MgCd3S3Se (R3m)

MgCd3S3Se was built from MgZn3S3Se (R3m; itself made from ZnS by substitution) by replacing Zn by Cd.

The geometry is from PBE (VASP, 450 eV cutoff) under symmetry constraints. Values from the machine-learned potential PET-OMat-S follow a separate relaxation.

Computing times, on virtual CPUs of a shared server
Method | k-points | One run
PBE (VASP) | 7×7×7 | 3.2 min on 1 CPU
PET-OMat-S | n/a | under 1 s on 1 CPU
One run is the wall time to compute the 8-atom cell from scratch, at fixed geometry with those k-points, plus any analysis of its bands, orbitals and charges, which differs between methods.

The formation energy's elemental references include the S8 molecule.

data_MgCd3S3Se
_symmetry_space_group_name_H-M 'R3m'
_symmetry_Int_Tables_number 160
_cell_length_a 4.203
_cell_length_b 4.203
_cell_length_c 41.082
_cell_angle_alpha 90
_cell_angle_beta 90
_cell_angle_gamma 120
loop_
_atom_site_label
_atom_site_fract_x
_atom_site_fract_y
_atom_site_fract_z
Mg1 0 0 0.9998
S1 0 0 0.3495
S2 0 0 0.5232
S3 0 0 0.9398
Cd1 0 0 0.5858
Cd2 0 0 0.4119
Cd3 0 0 0.1692
Se1 0 0 0.1039

Mg has 4 S at 2.46 to 2.52 Å.

Property | Method and value
Band gap (eV) | PBE gives 0.97
Formation energy (eV/atom) | PBE gives −0.816, PET-OMat-S gives −0.824
Volume per atom (Å³) | PBE gives 26.18, PET-OMat-S gives 26.25
Bulk modulus (GPa) | PET-OMat-S gives 51
Harmonic-mean electron mass (m_e) | PBE gives 0.134
Harmonic-mean hole mass (m_e) | PBE gives 0.38

In PBE the gap is direct; the valence edge is mainly Se p.

At 0 K, PET-OMat-S finds no imaginary vibration in a supercell of 32 atoms.